Relaxed structures: Tl2GeF6

In Tl2GeF6, one F atom in 24 was replaced by O or Cl. All runs used one cell of 36 atoms, in which the atoms and the lattice relaxed.

Tl2GeF6 (Fm-3m), relaxed in PBEsol (VASP):
{"group": "Fm-3m", "cell": {"a": 8.478}, "sites": [["F", "24e", 0, 0, 0.2148], ["Ge", "4a", 0, 0, 0], ["Tl", "8c", 0.25, 0.25, 0.25]]}

O substituting for F in Tl2GeF6 (Fm-3m), 1 in 24, spin-polarized, relaxed in r2SCAN (VASP):
{"group": "P4mm", "cell": {"a": 8.333, "c": 8.626}, "sites": [["F", "1a", 0, 0, 0.2242], ["F", "1a", 0, 0, 0.8033], ["F", "1b", 0.5, 0.5, 0.7859], ["F", "2c", 0, 0.5, 0.2855], ["F", "2c", 0, 0.5, 0.7076], ["F", "4e", 0, 0.2177, 0.013], ["F", "4e", 0, 0.2833, 0.4957], ["F", "4f", 0.2176, 0.5, 0.4965], ["F", "4f", 0.2801, 0.5, 0.9904], ["Ge", "1a", 0, 0, 0.0151], ["Ge", "1b", 0.5, 0.5, 0.9975], ["Ge", "2c", 0, 0.5, 0.497], ["O", "1b", 0.5, 0.5, 0.2102], ["Tl", "4d", 0.248, 0.248, 0.7523], ["Tl", "4d", 0.2627, 0.2627, 0.248]]}

O substituting for F in Tl2GeF6 (Fm-3m), 1 in 24, spin-polarized, relaxed in PBEsol (VASP):
{"group": "P4mm", "cell": {"a": 8.287, "c": 8.618}, "sites": [["F", "1a", 0, 0, 0.2262], ["F", "1a", 0, 0, 0.8032], ["F", "1b", 0.5, 0.5, 0.7847], ["F", "2c", 0, 0.5, 0.2837], ["F", "2c", 0, 0.5, 0.7085], ["F", "4e", 0, 0.2198, 0.0138], ["F", "4e", 0, 0.2815, 0.4955], ["F", "4f", 0.2198, 0.5, 0.4957], ["F", "4f", 0.2777, 0.5, 0.9898], ["Ge", "1a", 0, 0, 0.0166], ["Ge", "1b", 0.5, 0.5, 0.9974], ["Ge", "2c", 0, 0.5, 0.4966], ["O", "1b", 0.5, 0.5, 0.2106], ["Tl", "4d", 0.2477, 0.2477, 0.7533], ["Tl", "4d", 0.2651, 0.2651, 0.2479]]}

Cl substituting for F in Tl2GeF6 (Fm-3m), 1 in 24, relaxed in r2SCAN (VASP):
{"group": "P4mm", "cell": {"a": 8.622, "c": 8.459}, "sites": [["Cl", "1b", 0.5, 0.5, 0.266], ["F", "1a", 0, 0, 0.2063], ["F", "1a", 0, 0, 0.7774], ["F", "1b", 0.5, 0.5, 0.7826], ["F", "2c", 0, 0.5, 0.2876], ["F", "2c", 0, 0.5, 0.7159], ["F", "4e", 0, 0.2104, 0.9926], ["F", "4e", 0, 0.2889, 0.5011], ["F", "4f", 0.21, 0.5, 0.5029], ["F", "4f", 0.2894, 0.5, 0.996], ["Ge", "1a", 0, 0, 0.9906], ["Ge", "1b", 0.5, 0.5, 0.9968], ["Ge", "2c", 0, 0.5, 0.5019], ["Tl", "4d", 0.2402, 0.2402, 0.2511], ["Tl", "4d", 0.2516, 0.2516, 0.7488]]}

Cl substituting for F in Tl2GeF6 (Fm-3m), 1 in 24, relaxed in PBEsol (VASP):
{"group": "P4mm", "cell": {"a": 8.593, "c": 8.464}, "sites": [["Cl", "1b", 0.5, 0.5, 0.264], ["F", "1a", 0, 0, 0.2091], ["F", "1a", 0, 0, 0.7785], ["F", "1b", 0.5, 0.5, 0.7796], ["F", "2c", 0, 0.5, 0.2871], ["F", "2c", 0, 0.5, 0.717], ["F", "4e", 0, 0.212, 0.9945], ["F", "4e", 0, 0.2873, 0.5012], ["F", "4f", 0.2116, 0.5, 0.5033], ["F", "4f", 0.2879, 0.5, 0.9942], ["Ge", "1a", 0, 0, 0.9926], ["Ge", "1b", 0.5, 0.5, 0.9943], ["Ge", "2c", 0, 0.5, 0.5022], ["Tl", "4d", 0.2411, 0.2411, 0.2508], ["Tl", "4d", 0.2511, 0.2511, 0.7483]]}
